Relaxed structures: Sr2HfSnO6

A uniaxial stress strained Sr2HfSnO6 along [110]. Positive strain is tensile. The atoms and the rest of the lattice relaxed, so that the only stress is the imposed one.

Sr2HfSnO6 (I4/m), -1% uniaxial strain along [110], relaxed in LDA:
{"group": "C2/m", "cell": {"a": 7.894, "b": 8.178, "c": 5.614, "beta": 134.66}, "sites": [["Hf", "2a", 0, 0, 0], ["O", "4g", 0, 0.2501, 0], ["O", "4i", 0.1912, 0.5, 0.884], ["O", "4i", 0.1937, 0, 0.5007], ["Sn", "2b", 0, 0.5, 0], ["Sr", "4h", 0, 0.2506, 0.5]]}

Sr2HfSnO6 (I4/m), +1% uniaxial strain along [110], relaxed in LDA:
{"group": "C2/m", "cell": {"a": 7.96, "b": 8.138, "c": 5.661, "beta": 134.66}, "sites": [["Hf", "2a", 0, 0, 0], ["O", "4g", 0, 0.2504, 0], ["O", "4i", 0.194, 0.5, 0.8893], ["O", "4i", 0.1961, 0, 0.5003], ["Sn", "2b", 0, 0.5, 0], ["Sr", "4h", 0, 0.2506, 0.5]]}

Sr2HfSnO6 (I4/m), +2% uniaxial strain along [110], relaxed in LDA (doubtful):
{"group": "C2/m", "cell": {"a": 7.947, "b": 8.118, "c": 5.684, "beta": 134.33}, "sites": [["Hf", "2a", 0, 0, 0], ["O", "4g", 0, 0.2505, 0], ["O", "4i", 0.1943, 0.5, 0.8902], ["O", "4i", 0.1973, 0, 0.4995], ["Sn", "2b", 0, 0.5, 0], ["Sr", "4h", 0, 0.2512, 0.5]]}

Sr2HfSnO6 (I4/m), +2% uniaxial strain along [110], other dimensions held, relaxed in LDA (doubtful):
{"group": "C2/m", "cell": {"a": 7.973, "b": 8.158, "c": 5.695, "beta": 134.43}, "sites": [["Hf", "2a", 0, 0, 0], ["O", "4g", 0, 0.2503, 0], ["O", "4i", 0.1964, 0, 0.8912], ["O", "4i", 0.1978, 0.5, 0.5004], ["Sn", "2b", 0, 0.5, 0], ["Sr", "4h", 0, 0.2491, 0.5]]}
